Relaxed structures: Rh2ZnIn

In Rh2ZnIn, every Zn atom was replaced by Mg, Ag or Cd. Each began in the structure of Rh2ZnIn, and the atoms and the lattice relaxed within its symmetry.

Rh2ZnIn (P4/mmm), relaxed in optB88-vdW (VASP):
{"group": "P4/mmm", "cell": {"a": 3.137, "c": 6.216}, "sites": [["In", "1d", 0.5, 0.5, 0.5], ["Rh", "2g", 0, 0, 0.2343], ["Zn", "1c", 0.5, 0.5, 0]]}

Rh2ZnIn (P4/mmm), relaxed in SCAN+rVV10 (VASP):
{"group": "P4/mmm", "cell": {"a": 3.091, "c": 6.108}, "sites": [["In", "1d", 0.5, 0.5, 0.5], ["Rh", "2g", 0, 0, 0.2334], ["Zn", "1c", 0.5, 0.5, 0]]}

Rh2ZnIn (P4/mmm), relaxed in r2SCAN+SOC (our DFT code):
{"group": "P4/mmm", "cell": {"a": 3.106, "c": 6.157}, "sites": [["In", "1d", 0.5, 0.5, 0.5], ["Rh", "2g", 0, 0, 0.2341], ["Zn", "1c", 0.5, 0.5, 0]]}

Rh2ZnIn (P4/mmm), relaxed in HSE03 (our DFT code):
{"group": "P4/mmm", "cell": {"a": 3.108, "c": 6.162}, "sites": [["In", "1d", 0.5, 0.5, 0.5], ["Rh", "2g", 0, 0, 0.2363], ["Zn", "1c", 0.5, 0.5, 0]]}

Rh2ZnIn (P4/mmm), relaxed in AM05 (SIESTA):
{"group": "P4/mmm", "cell": {"a": 3.092, "c": 6.154}, "sites": [["In", "1d", 0.5, 0.5, 0.5], ["Rh", "2g", 0, 0, 0.2319], ["Zn", "1c", 0.5, 0.5, 0]]}

Rh2MgIn (P4/mmm), relaxed in r2SCAN (our DFT code):
{"group": "P4/mmm", "cell": {"a": 3.161, "c": 6.243}, "sites": [["In", "1d", 0.5, 0.5, 0.5], ["Mg", "1c", 0.5, 0.5, 0], ["Rh", "2g", 0, 0, 0.2465]]}

Rh2MgIn (P4/mmm), relaxed in PBEsol (our DFT code):
{"group": "P4/mmm", "cell": {"a": 3.151, "c": 6.216}, "sites": [["In", "1d", 0.5, 0.5, 0.5], ["Mg", "1c", 0.5, 0.5, 0], ["Rh", "2g", 0, 0, 0.247]]}

Rh2MgIn (P4/mmm), relaxed in optB88-vdW (VASP):
{"group": "P4/mmm", "cell": {"a": 3.186, "c": 6.282}, "sites": [["In", "1d", 0.5, 0.5, 0.5], ["Mg", "1c", 0.5, 0.5, 0], ["Rh", "2g", 0, 0, 0.2446]]}

Rh2MgIn (P4/mmm), relaxed in SCAN+rVV10 (VASP):
{"group": "P4/mmm", "cell": {"a": 3.135, "c": 6.206}, "sites": [["In", "1d", 0.5, 0.5, 0.5], ["Mg", "1c", 0.5, 0.5, 0], ["Rh", "2g", 0, 0, 0.2452]]}

Rh2MgIn (P4/mmm), relaxed in r2SCAN+SOC (our DFT code):
{"group": "P4/mmm", "cell": {"a": 3.162, "c": 6.244}, "sites": [["In", "1d", 0.5, 0.5, 0.5], ["Mg", "1c", 0.5, 0.5, 0], ["Rh", "2g", 0, 0, 0.2465]]}

Rh2MgIn (P4/mmm), relaxed in HSE03 (our DFT code):
{"group": "P4/mmm", "cell": {"a": 3.156, "c": 6.247}, "sites": [["In", "1d", 0.5, 0.5, 0.5], ["Mg", "1c", 0.5, 0.5, 0], ["Rh", "2g", 0, 0, 0.2466]]}

Rh2MgIn (P4/mmm), relaxed in HSE06 (our DFT code):
{"group": "P4/mmm", "cell": {"a": 3.152, "c": 6.243}, "sites": [["In", "1d", 0.5, 0.5, 0.5], ["Mg", "1c", 0.5, 0.5, 0], ["Rh", "2g", 0, 0, 0.2467]]}

Rh2AgIn (P4/mmm), relaxed in PBEsol (our DFT code):
{"group": "P4/mmm", "cell": {"a": 3.178, "c": 6.212}, "sites": [["Ag", "1c", 0.5, 0.5, 0], ["In", "1d", 0.5, 0.5, 0.5], ["Rh", "2g", 0, 0, 0.2531]]}

Rh2AgIn (P4/mmm), relaxed in optB88-vdW (VASP):
{"group": "P4/mmm", "cell": {"a": 3.221, "c": 6.332}, "sites": [["Ag", "1c", 0.5, 0.5, 0], ["In", "1d", 0.5, 0.5, 0.5], ["Rh", "2g", 0, 0, 0.2552]]}

Rh2AgIn (P4/mmm), relaxed in SCAN+rVV10 (VASP):
{"group": "P4/mmm", "cell": {"a": 3.156, "c": 6.314}, "sites": [["Ag", "1c", 0.5, 0.5, 0], ["In", "1d", 0.5, 0.5, 0.5], ["Rh", "2g", 0, 0, 0.2559]]}

Rh2AgIn (P4/mmm), relaxed in r2SCAN+SOC (our DFT code):
{"group": "P4/mmm", "cell": {"a": 3.184, "c": 6.326}, "sites": [["Ag", "1c", 0.5, 0.5, 0], ["In", "1d", 0.5, 0.5, 0.5], ["Rh", "2g", 0, 0, 0.2564]]}

Rh2AgIn (P4/mmm), relaxed in HSE03 (our DFT code):
{"group": "P4/mmm", "cell": {"a": 3.182, "c": 6.342}, "sites": [["Ag", "1c", 0.5, 0.5, 0], ["In", "1d", 0.5, 0.5, 0.5], ["Rh", "2g", 0, 0, 0.2597]]}

Rh2AgIn (P4/mmm), relaxed in HSE06 (our DFT code):
{"group": "P4/mmm", "cell": {"a": 3.18, "c": 6.334}, "sites": [["Ag", "1c", 0.5, 0.5, 0], ["In", "1d", 0.5, 0.5, 0.5], ["Rh", "2g", 0, 0, 0.2599]]}

Rh2CdIn (P4/mmm), relaxed in PBEsol (our DFT code):
{"group": "P4/mmm", "cell": {"a": 3.174, "c": 6.363}, "sites": [["Cd", "1c", 0.5, 0.5, 0], ["In", "1d", 0.5, 0.5, 0.5], ["Rh", "2g", 0, 0, 0.2561]]}

Rh2CdIn (P4/mmm), relaxed in optB88-vdW (VASP):
{"group": "P4/mmm", "cell": {"a": 3.222, "c": 6.472}, "sites": [["Cd", "1c", 0.5, 0.5, 0], ["In", "1d", 0.5, 0.5, 0.5], ["Rh", "2g", 0, 0, 0.2579]]}

Rh2CdIn (P4/mmm), relaxed in SCAN+rVV10 (VASP):
{"group": "P4/mmm", "cell": {"a": 3.169, "c": 6.391}, "sites": [["Cd", "1c", 0.5, 0.5, 0], ["In", "1d", 0.5, 0.5, 0.5], ["Rh", "2g", 0, 0, 0.2573]]}

Rh2CdIn (P4/mmm), relaxed in r2SCAN+SOC (our DFT code):
{"group": "P4/mmm", "cell": {"a": 3.192, "c": 6.408}, "sites": [["Cd", "1c", 0.5, 0.5, 0], ["In", "1d", 0.5, 0.5, 0.5], ["Rh", "2g", 0, 0, 0.2571]]}

Rh2CdIn (P4/mmm), relaxed in HSE03 (our DFT code):
{"group": "P4/mmm", "cell": {"a": 3.191, "c": 6.411}, "sites": [["Cd", "1c", 0.5, 0.5, 0], ["In", "1d", 0.5, 0.5, 0.5], ["Rh", "2g", 0, 0, 0.2587]]}

Rh2CdIn (P4/mmm), relaxed in HSE06 (our DFT code):
{"group": "P4/mmm", "cell": {"a": 3.187, "c": 6.406}, "sites": [["Cd", "1c", 0.5, 0.5, 0], ["In", "1d", 0.5, 0.5, 0.5], ["Rh", "2g", 0, 0, 0.2587]]}

Rh2CdIn (P4/mmm), relaxed in AM05 (SIESTA):
{"group": "P4/mmm", "cell": {"a": 3.182, "c": 6.391}, "sites": [["Cd", "1c", 0.5, 0.5, 0], ["In", "1d", 0.5, 0.5, 0.5], ["Rh", "2g", 0, 0, 0.255]]}

Rh2AgIn (P4/mmm), held on the lattice of Rh2ZnIn, relaxed in r2SCAN (our DFT code):
{"group": "P4/mmm", "cell": {"a": 3.105, "c": 6.155}, "sites": [["Ag", "1c", 0.5, 0.5, 0], ["In", "1d", 0.5, 0.5, 0.5], ["Rh", "2g", 0, 0, 0.2536]]}

Rh2AgIn (P4/mmm), held on the lattice of Rh2ZnIn, relaxed in PBEsol (our DFT code):
{"group": "P4/mmm", "cell": {"a": 3.09, "c": 6.132}, "sites": [["Ag", "1c", 0.5, 0.5, 0], ["In", "1d", 0.5, 0.5, 0.5], ["Rh", "2g", 0, 0, 0.252]]}

Rh2AgIn (P4/mmm), held on the lattice of Rh2ZnIn, relaxed in optB88-vdW (VASP):
{"group": "P4/mmm", "cell": {"a": 3.137, "c": 6.216}, "sites": [["Ag", "1c", 0.5, 0.5, 0], ["In", "1d", 0.5, 0.5, 0.5], ["Rh", "2g", 0, 0, 0.2531]]}

Rh2AgIn (P4/mmm), held on the lattice of Rh2ZnIn, relaxed in SCAN+rVV10 (VASP):
{"group": "P4/mmm", "cell": {"a": 3.091, "c": 6.108}, "sites": [["Ag", "1c", 0.5, 0.5, 0], ["In", "1d", 0.5, 0.5, 0.5], ["Rh", "2g", 0, 0, 0.2536]]}

Rh2AgIn (P4/mmm), held on the lattice of Rh2ZnIn, relaxed in r2SCAN+SOC (our DFT code):
{"group": "P4/mmm", "cell": {"a": 3.106, "c": 6.157}, "sites": [["Ag", "1c", 0.5, 0.5, 0], ["In", "1d", 0.5, 0.5, 0.5], ["Rh", "2g", 0, 0, 0.2535]]}

Rh2AgIn (P4/mmm), held on the lattice of Rh2ZnIn, relaxed in HSE03 (our DFT code):
{"group": "P4/mmm", "cell": {"a": 3.108, "c": 6.162}, "sites": [["Ag", "1c", 0.5, 0.5, 0], ["In", "1d", 0.5, 0.5, 0.5], ["Rh", "2g", 0, 0, 0.2556]]}

Rh2AgIn (P4/mmm), held on the lattice of Rh2ZnIn, relaxed in HSE06 (our DFT code):
{"group": "P4/mmm", "cell": {"a": 3.104, "c": 6.158}, "sites": [["Ag", "1c", 0.5, 0.5, 0], ["In", "1d", 0.5, 0.5, 0.5], ["Rh", "2g", 0, 0, 0.2557]]}
